TiWTa4Al18 (Cmmm)

TiWTa4Al18 was modelled from TiTa2Al9 (Fmmm; itself made from TaAl3 by substitution) by replacing 50% of the Ti by W in an ordered pattern.

Structure relaxed by PBEsol in a DFT program. Relaxed separately: the machine-learned potential PET-OMat-S and r2SCAN.

Computing times, on virtual CPUs of a shared Intel Xeon (Granite Rapids) server
Method | k-points | One run
PBEsol | 6×4×4 | 2.8 min on 1 CPU
r2SCAN | 6×4×4 | 2.5 min on 1 CPU
PET-OMat-S | n/a | under 1 s on 1 CPU
One run is the wall time to compute the 24-atom cell from scratch, at fixed geometry with those k-points, plus any analysis of its bands, orbitals and charges, which differs between methods.

The density of states is a broadened average over interpolated bands, and can be 20% or more from the value at the Fermi level itself.

data_TiWTa4Al18
_symmetry_space_group_name_H-M 'Cmmm'
_symmetry_Int_Tables_number 65
_cell_length_a 8.471
_cell_length_b 16.185
_cell_length_c 5.398
_cell_angle_alpha 90
_cell_angle_beta 90
_cell_angle_gamma 90
loop_
_atom_site_label
_atom_site_fract_x
_atom_site_fract_y
_atom_site_fract_z
Al1 0 0.1654 0.5
Al2 0 0.3349 0
Al3 0.249 0.0828 0.2506
Al4 0 0 0
Al5 0 0.5 0.5
Al6 0.25 0.25 0.2496
W1 0 0.5 0
Ti1 0 0 0.5
Ta1 0 0.167 0
Ta2 0 0.3336 0.5

Property | Method and value
Formation energy (eV/atom) | PBEsol gives −0.310, PET-OMat-S gives −0.304, r2SCAN gives −0.355
Volume per atom (Å³) | PBEsol gives 15.42, PET-OMat-S gives 15.82, r2SCAN gives 15.47
Bulk modulus (GPa) | PBEsol gives 137, PET-OMat-S gives 129
Density of states within 0.4 eV of E_F (states/eV per atom) | PBEsol gives 0.23, r2SCAN gives 0.19
Shear modulus (GPa) | PBEsol gives 108, PET-OMat-S gives 86

It has no band gap in PBEsol. The force field EAM disagrees on the shear modulus, giving 17 GPa.

At 0 K, PBEsol finds no imaginary vibration at the zone centre. Its PBEsol energy of mixing from TiTa2Al9 and WTa2Al9 in the Fmmm structure is −6 meV/atom.